Relaxed structures: LaAuO

Films of LaAuO with (11-20) faces were cut to different thicknesses. Each has the bulk's composition, and bare surfaces. Indices refer to the conventional cell of the ordered crystal (R-3m). The in-plane lattice was held at the bulk's, and all atoms relaxed.

LaAuO (R-3m), relaxed in PBEsol:
{"group": "R-3m", "cell": {"a": 4.057, "c": 25.876}, "sites": [["Au", "6c", 0, 0, 0.3603], ["La", "6c", 0, 0, 0.1088], ["O", "6c", 0, 0, 0.2005]]}

LaAuO (R-3m), relaxed in r2SCAN:
{"group": "R-3m", "cell": {"a": 4.087, "c": 26.446}, "sites": [["Au", "6c", 0, 0, 0.3613], ["La", "6c", 0, 0, 0.1095], ["O", "6c", 0, 0, 0.2001]]}

LaAuO (R-3m), relaxed in r2SCAN+D3(BJ)-ATM:
{"group": "R-3m", "cell": {"a": 4.076, "c": 26.33}, "sites": [["Au", "6c", 0, 0, 0.3611], ["La", "6c", 0, 0, 0.1093], ["O", "6c", 0, 0, 0.2003]]}

The (11-20) surface of LaAuO (R-3m), 4.1 Å film, relaxed in HSE06:
12
Lattice="9.2625 0.082 0 -1.8466 6.7993 0 0 0 15.0287" pbc="T T F"
Au 8.186 1.074 6.409
Au -0.77 5.807 6.409
O 3.204 2.165 6.659
O 4.212 4.716 6.659
La 5.452 2.802 6.757
La 1.964 4.079 6.757
La 2.887 0.679 8.272
La 4.529 6.202 8.272
O 5.135 1.317 8.37
O 2.281 5.565 8.37
Au 0.153 2.407 8.62
Au 7.263 4.474 8.62

The (11-20) surface of LaAuO (R-3m), 4.1 Å film, relaxed in PBEsol:
12
Lattice="8.9378 -0.0001 0 -1.8419 6.7821 0 0 0 15.0287" pbc="T T F"
Au 7.95 0.986 6.43
Au -0.855 5.796 6.43
O 3.054 2.12 6.655
O 4.042 4.662 6.655
La 5.287 2.752 6.757
La 1.808 4.03 6.757
La 2.729 0.639 8.272
La 4.367 6.143 8.272
O 4.963 1.271 8.374
O 2.133 5.511 8.374
Au 0.066 2.405 8.598
Au 7.029 4.377 8.598

The (11-20) surface of LaAuO (R-3m), 4.1 Å film, relaxed in r2SCAN:
12
Lattice="9.1283 0.0345 0 -1.8549 6.83 0 0 0 15.0287" pbc="T T F"
Au 8.092 1.031 6.42
Au -0.818 5.834 6.42
O 3.132 2.152 6.656
O 4.142 4.713 6.656
La 5.392 2.79 6.75
La 1.882 4.075 6.75
La 2.809 0.66 8.279
La 4.464 6.205 8.279
O 5.069 1.298 8.373
O 2.204 5.567 8.373
Au 0.109 2.419 8.609
Au 7.164 4.446 8.609

The (11-20) surface of LaAuO (R-3m), 4.1 Å film, relaxed in r2SCAN+D3(BJ)-ATM:
12
Lattice="9.0856 0.029 0 -1.8503 6.8129 0 0 0 15.0287" pbc="T T F"
Au 8.061 1.029 6.41
Au -0.825 5.813 6.41
O 3.113 2.139 6.652
La 5.371 2.782 6.747
La 1.864 4.06 6.747
O 4.122 4.703 6.652
La 2.79 0.654 8.282
La 4.446 6.188 8.282
O 5.047 1.296 8.377
O 2.188 5.546 8.377
Au 0.1 2.407 8.618
Au 7.135 4.435 8.618

The (11-20) surface of LaAuO (R-3m), 6.1 Å film, relaxed in HSE06:
18
Lattice="9.2625 0.082 0 -1.8466 6.7993 0 0 0 17.0574" pbc="T T F"
Au 8.202 1.098 6.36
Au -0.786 5.783 6.36
La 5.408 2.785 6.648
La 2.008 4.097 6.648
O 3.202 2.169 6.712
O 4.214 4.712 6.712
La 2.805 0.759 8.529
O 5.23 1.434 8.529
Au 0.111 2.442 8.529
Au 7.305 4.44 8.529
O 2.186 5.447 8.529
La 4.611 6.122 8.529
O 3.202 2.169 10.345
O 4.214 4.712 10.345
La 5.408 2.785 10.409
La 2.008 4.097 10.409
Au 8.202 1.098 10.697
Au -0.786 5.783 10.697

The (11-20) surface of LaAuO (R-3m), 6.1 Å film, relaxed in PBEsol:
18
Lattice="8.9378 -0.0001 0 -1.8419 6.7821 0 0 0 17.0574" pbc="T T F"
Au 7.958 1.002 6.398
Au -0.862 5.78 6.398
O 3.046 2.125 6.713
La 5.241 2.729 6.653
La 1.855 4.053 6.653
O 4.05 4.657 6.713
La 2.65 0.718 8.529
O 5.052 1.388 8.529
Au 0.041 2.425 8.529
Au 7.055 4.357 8.529
O 2.044 5.394 8.529
La 4.446 6.064 8.529
O 3.046 2.125 10.344
O 4.05 4.657 10.344
La 5.241 2.729 10.405
La 1.855 4.053 10.405
Au 7.958 1.002 10.66
Au -0.862 5.78 10.66

The (11-20) surface of LaAuO (R-3m), 6.1 Å film, relaxed in r2SCAN:
18
Lattice="9.1283 0.0345 0 -1.8549 6.83 0 0 0 17.0574" pbc="T T F"
Au 8.101 1.045 6.387
Au -0.827 5.819 6.387
La 5.344 2.767 6.636
La 1.929 4.097 6.636
O 3.13 2.157 6.702
O 4.143 4.707 6.702
La 2.73 0.736 8.529
O 5.16 1.417 8.529
Au 0.082 2.454 8.529
Au 7.191 4.411 8.529
O 2.114 5.448 8.529
La 4.543 6.128 8.529
O 3.13 2.157 10.356
La 5.344 2.767 10.421
La 1.929 4.097 10.421
O 4.143 4.707 10.356
Au 8.101 1.045 10.671
Au -0.827 5.819 10.671

The (11-20) surface of LaAuO (R-3m), 6.1 Å film, relaxed in r2SCAN+D3(BJ)-ATM:
18
Lattice="9.0856 0.029 0 -1.8503 6.8129 0 0 0 17.0574" pbc="T T F"
Au 8.068 1.039 6.38
Au -0.832 5.803 6.38
La 5.324 2.758 6.634
La 1.911 4.083 6.634
O 3.113 2.145 6.699
O 4.122 4.697 6.699
La 2.714 0.731 8.529
O 5.139 1.412 8.529
Au 0.074 2.442 8.529
Au 7.161 4.4 8.529
O 2.097 5.429 8.529
La 4.522 6.111 8.529
O 3.113 2.145 10.359
La 5.324 2.758 10.423
La 1.911 4.083 10.423
O 4.122 4.697 10.359
Au 8.068 1.039 10.677
Au -0.832 5.803 10.677

The (11-20) surface of LaAuO (R-3m), 8.1 Å film, relaxed in HSE06:
24
Lattice="9.2625 0.082 0 -1.8466 6.7993 0 0 0 19.0861" pbc="T T F"
Au 8.13 1.034 6.279
Au -0.714 5.847 6.279
O 3.203 2.177 6.725
La 5.409 2.77 6.694
La 2.007 4.111 6.694
O 4.213 4.704 6.725
Au 0.058 2.389 8.419
Au 7.358 4.492 8.419
La 2.819 0.738 8.485
La 4.597 6.144 8.485
O 5.214 1.43 8.559
O 2.201 5.451 8.559
O 3.125 2.052 10.527
O 4.291 4.83 10.527
La 5.521 2.744 10.601
La 1.895 4.137 10.601
Au 8.282 1.092 10.667
Au -0.866 5.789 10.667
La 2.93 0.711 12.392
O 5.137 1.305 12.361
O 2.279 5.576 12.361
La 4.486 6.17 12.392
Au 0.209 2.448 12.807
Au 7.207 4.434 12.807

The (11-20) surface of LaAuO (R-3m), 8.1 Å film, relaxed in PBEsol:
24
Lattice="8.9378 -0.0001 0 -1.8419 6.7821 0 0 0 19.0861" pbc="T T F"
Au 7.889 0.94 6.316
Au -0.794 5.842 6.316
O 3.049 2.132 6.731
La 5.245 2.717 6.706
La 1.851 4.065 6.706
O 4.047 4.65 6.731
Au -0.017 2.364 8.43
Au 7.113 4.418 8.43
La 2.667 0.696 8.491
La 4.429 6.086 8.491
O 5.04 1.383 8.565
O 2.056 5.399 8.565
O 2.977 2.008 10.521
O 4.119 4.774 10.521
La 5.35 2.695 10.596
La 1.746 4.087 10.596
Au 8.034 1.027 10.656
Au -0.938 5.755 10.656
La 2.772 0.674 12.38
O 4.968 1.259 12.355
O 2.128 5.523 12.355
La 4.324 6.108 12.38
Au 0.127 2.451 12.77
Au 6.968 4.331 12.77

The (11-20) surface of LaAuO (R-3m), 8.1 Å film, relaxed in r2SCAN:
24
Lattice="9.1283 0.0345 0 -1.8549 6.83 0 0 0 19.0861" pbc="T T F"
Au 8.041 0.99 6.308
Au -0.768 5.875 6.308
O 3.132 2.164 6.707
La 5.347 2.755 6.679
La 1.926 4.11 6.679
O 4.141 4.701 6.707
Au 0.033 2.404 8.435
Au 7.241 4.461 8.435
La 2.748 0.718 8.479
La 4.526 6.147 8.479
O 5.144 1.412 8.553
O 2.13 5.453 8.553
O 3.057 2.038 10.533
O 4.216 4.827 10.533
La 5.453 2.732 10.607
La 1.82 4.133 10.607
Au 8.168 1.046 10.651
Au -0.895 5.819 10.651
La 2.853 0.694 12.407
O 5.069 1.286 12.379
O 2.205 5.579 12.379
La 4.42 6.17 12.407
Au 0.16 2.46 12.778
Au 7.114 4.405 12.778

The (11-20) surface of LaAuO (R-3m), 8.1 Å film, relaxed in r2SCAN+D3(BJ)-ATM:
24
Lattice="9.0856 0.029 0 -1.8503 6.8129 0 0 0 19.0861" pbc="T T F"
Au 8.009 0.986 6.305
Au -0.774 5.856 6.305
O 3.114 2.152 6.704
La 5.326 2.745 6.677
La 1.909 4.096 6.677
O 4.121 4.69 6.704
Au 0.027 2.395 8.438
Au 7.208 4.447 8.438
La 2.729 0.712 8.481
La 4.506 6.13 8.481
O 5.121 1.407 8.555
O 2.114 5.435 8.555
O 3.039 2.028 10.531
O 4.196 4.814 10.531
Au 8.133 1.041 10.648
La 5.431 2.723 10.605
La 1.804 4.119 10.605
Au -0.898 5.801 10.648
La 2.834 0.69 12.409
O 5.046 1.283 12.382
O 2.189 5.558 12.382
La 4.401 6.152 12.409
Au 0.151 2.45 12.781
Au 7.084 4.392 12.781

The (11-20) surface of LaAuO (R-3m), 10.1 Å film, relaxed in HSE06:
30
Lattice="9.2625 0.082 0 -1.8466 6.7993 0 0 0 21.1148" pbc="T T F"
Au 8.134 1.03 6.299
Au -0.718 5.851 6.299
O 3.2 2.177 6.719
La 5.401 2.758 6.67
La 2.015 4.123 6.67
O 4.216 4.704 6.719
Au 0.093 2.429 8.39
Au 7.323 4.452 8.39
La 2.829 0.761 8.511
O 5.204 1.421 8.549
O 2.212 5.461 8.549
La 4.587 6.12 8.511
Au 8.273 1.086 10.557
O 3.147 2.06 10.557
La 5.491 2.748 10.557
La 1.925 4.133 10.557
O 4.269 4.821 10.557
Au -0.857 5.795 10.557
La 2.829 0.761 12.604
O 5.204 1.421 12.566
O 2.212 5.461 12.566
La 4.587 6.12 12.604
Au 0.093 2.429 12.725
Au 7.323 4.452 12.725
O 3.2 2.177 14.395
La 5.401 2.758 14.445
La 2.015 4.123 14.445
O 4.216 4.704 14.395
Au 8.134 1.03 14.816
Au -0.718 5.851 14.816

The (11-20) surface of LaAuO (R-3m), 10.1 Å film, relaxed in PBEsol:
30
Lattice="8.9378 -0.0001 0 -1.8419 6.7821 0 0 0 21.1148" pbc="T T F"
Au 7.88 0.924 6.333
Au -0.784 5.858 6.333
O 3.043 2.133 6.732
La 5.233 2.699 6.683
La 1.863 4.083 6.683
O 4.053 4.649 6.732
Au 0.017 2.402 8.39
Au 7.079 4.38 8.39
La 2.674 0.718 8.522
La 4.422 6.064 8.522
O 5.03 1.374 8.56
O 2.066 5.408 8.56
Au 8.034 1.028 10.557
O 2.994 2.018 10.557
La 5.32 2.7 10.557
La 1.776 4.082 10.557
O 4.102 4.764 10.557
Au -0.938 5.754 10.557
La 2.674 0.718 12.593
O 5.03 1.374 12.555
O 2.066 5.408 12.555
La 4.422 6.064 12.593
Au 0.017 2.402 12.725
Au 7.079 4.38 12.725
O 3.043 2.133 14.383
La 5.233 2.699 14.432
La 1.863 4.083 14.432
O 4.053 4.649 14.383
Au 7.88 0.924 14.782
Au -0.784 5.858 14.782

The (11-20) surface of LaAuO (R-3m), 10.1 Å film, relaxed in r2SCAN:
30
Lattice="9.1283 0.0345 0 -1.8549 6.83 0 0 0 21.1148" pbc="T T F"
Au 8.039 0.982 6.322
Au -0.765 5.883 6.322
La 5.338 2.741 6.649
La 1.935 4.124 6.649
O 3.128 2.165 6.7
O 4.145 4.699 6.7
Au 0.064 2.439 8.4
Au 7.209 4.426 8.4
La 2.755 0.739 8.501
O 5.135 1.402 8.538
O 2.139 5.462 8.538
La 4.518 6.125 8.501
Au 8.166 1.047 10.557
O 3.078 2.047 10.557
La 5.42 2.733 10.557
La 1.853 4.132 10.557
O 4.195 4.818 10.557
Au -0.893 5.818 10.557
La 2.755 0.739 12.614
O 5.135 1.402 12.577
O 2.139 5.462 12.577
La 4.518 6.125 12.614
Au 0.064 2.439 12.715
Au 7.209 4.426 12.715
O 3.128 2.165 14.415
O 4.145 4.699 14.415
La 5.338 2.741 14.465
La 1.935 4.124 14.465
Au 8.039 0.982 14.793
Au -0.765 5.883 14.793

The (11-20) surface of LaAuO (R-3m), 10.1 Å film, relaxed in r2SCAN+D3(BJ)-ATM:
30
Lattice="9.0856 0.029 0 -1.8503 6.8129 0 0 0 21.1148" pbc="T T F"
Au 8.007 0.978 6.322
Au -0.772 5.864 6.322
La 5.317 2.731 6.65
La 1.918 4.111 6.65
O 3.11 2.153 6.699
O 4.126 4.689 6.699
Au 0.059 2.43 8.407
Au 7.176 4.412 8.407
La 2.738 0.734 8.505
O 5.113 1.397 8.54
O 2.123 5.445 8.54
La 4.498 6.108 8.505
Au 8.129 1.038 10.557
O 3.061 2.037 10.557
La 5.399 2.724 10.557
La 1.836 4.118 10.557
O 4.174 4.805 10.557
Au -0.894 5.804 10.557
La 2.738 0.734 12.61
O 5.113 1.397 12.575
O 2.123 5.445 12.575
La 4.498 6.108 12.61
Au 0.059 2.43 12.708
Au 7.176 4.412 12.708
O 3.11 2.153 14.416
O 4.126 4.689 14.416
La 5.317 2.731 14.465
La 1.918 4.111 14.465
Au 8.007 0.978 14.793
Au -0.772 5.864 14.793
